Relaxed structures: Ni6SiGe

The Ge and Si atoms of Ni6SiGe were arranged in different patterns on the sites that they share. All patterns used one cell of 16 atoms with 4 of these sites, and the atoms and the lattice relaxed.

Ni6SiGe (I4/mmm), relaxed in r2SCAN (VASP):
{"group": "I4/mmm", "cell": {"a": 4.951, "c": 6.999}, "sites": [["Ge", "2a", 0, 0, 0], ["Ni", "4c", 0, 0.5, 0], ["Ni", "8f", 0.25, 0.25, 0.25], ["Si", "2b", 0, 0, 0.5]]}

Ni6SiGe (started in I4/mmm), relaxed in PBEsol (VASP):
{"group": "Fm-3m", "cell": {"a": 6.988}, "sites": [["Ge", "4a", 0, 0, 0], ["Ni", "24d", 0, 0.25, 0.25], ["Si", "4b", 0, 0, 0.5]]}

Ni6SiGe (P4/mmm), P4/mmm order with 67% unlike pairs, relaxed in r2SCAN (VASP):
{"group": "P4/mmm", "cell": {"a": 4.956, "c": 3.493}, "sites": [["Ge", "1a", 0, 0, 0], ["Ni", "2f", 0, 0.5, 0], ["Ni", "4k", 0.2543, 0.2543, 0.5], ["Si", "1c", 0.5, 0.5, 0]]}

Ni6SiGe (P4/mmm), P4/mmm order with 67% unlike pairs, relaxed in PBEsol (VASP):
{"group": "P4/mmm", "cell": {"a": 4.946, "c": 3.488}, "sites": [["Ge", "1a", 0, 0, 0], ["Ni", "2f", 0, 0.5, 0], ["Ni", "4k", 0.2541, 0.2541, 0.5], ["Si", "1c", 0.5, 0.5, 0]]}

Ni6SiGe (P4/mmm), P4/mmm order with 33% unlike pairs, relaxed in r2SCAN (VASP):
{"group": "P4/mmm", "cell": {"a": 3.501, "c": 7.001}, "sites": [["Ge", "1a", 0, 0, 0], ["Ni", "1c", 0.5, 0.5, 0], ["Ni", "1d", 0.5, 0.5, 0.5], ["Ni", "4i", 0, 0.5, 0.2567], ["Si", "1b", 0, 0, 0.5]]}

Ni6SiGe (P4/mmm), P4/mmm order with 33% unlike pairs, relaxed in PBEsol (VASP):
{"group": "P4/mmm", "cell": {"a": 3.494, "c": 6.989}, "sites": [["Ge", "1a", 0, 0, 0], ["Ni", "1c", 0.5, 0.5, 0], ["Ni", "1d", 0.5, 0.5, 0.5], ["Ni", "4i", 0, 0.5, 0.2564], ["Si", "1b", 0, 0, 0.5]]}
